Tetragonal TaRuIrAl from first principles

The starting structure is that of RuAl (Pm-3m), with 1/2 of the Al replaced by Ta and 1/2 of the Ru replaced by Ir in one ordered arrangement.

How was it computed?
The geometry is from PBEsol (our DFT code, 420 eV cutoff) under symmetry constraints. Values from the machine-learned potential MACE-MPA-0 and optB88-vdW (VASP) follow a separate relaxation.

Computing times, on virtual CPUs of a shared Intel Xeon (Granite Rapids) server
Method | k-points | One run
PBEsol (our DFT code) | 11×11×6 | 36 s on 1 CPU
optB88-vdW (VASP) | 11×11×6 | not given
MS2 (VASP) | 11×11×6 | not given
MACE-MPA-0 | n/a | under 1 s on 1 CPU
One run is the wall time to compute the 4-atom cell from scratch, at fixed geometry with those k-points, plus any analysis of its bands, orbitals and charges, which differs between methods.

A machine-learned potential finds that this structure, once disturbed, distorts and gains at least 19 meV per atom. The density of states is a broadened average over interpolated bands, and can be 20% or more from the value at the Fermi level itself. The Fermi velocity is from interpolated bands, which at times puts it 10 to 20% too low.

Where are the atoms?
The crystal is tetragonal (P4mm). Its primitive cell in fractional coordinates:
a, b, c = 3.135, 3.135, 5.954 Å; α, β, γ = 90°, 90°, 90°
Al 0 0 0.5022
Ru 0.5 0.5 0.7416
Ta 0 0 0.9981
Ir 0.5 0.5 0.2581

What does the calculation predict?
Formation energy (eV/atom): PBEsol gives −0.616, MACE-MPA-0 gives −0.669
Volume per atom (Å³): PBEsol gives 14.63, MACE-MPA-0 gives 14.91, optB88-vdW gives 15.09
Bulk modulus (GPa): MACE-MPA-0 gives 260
Density of states at E_F (states/eV per atom): PBEsol gives 0.68, optB88-vdW gives 0.68
Highest phonon at Γ (cm⁻¹): PBEsol gives 347, MACE-MPA-0 gives 325
Mean Fermi velocity (10⁵ m/s): PBEsol gives 3.3, optB88-vdW gives 3.3

It has no band gap in PBEsol, and the states at the Fermi level are mainly Ta d, Ir d and Ru d.

What is known of its stability?
At 0 K, PBEsol finds no imaginary vibration at the zone centre.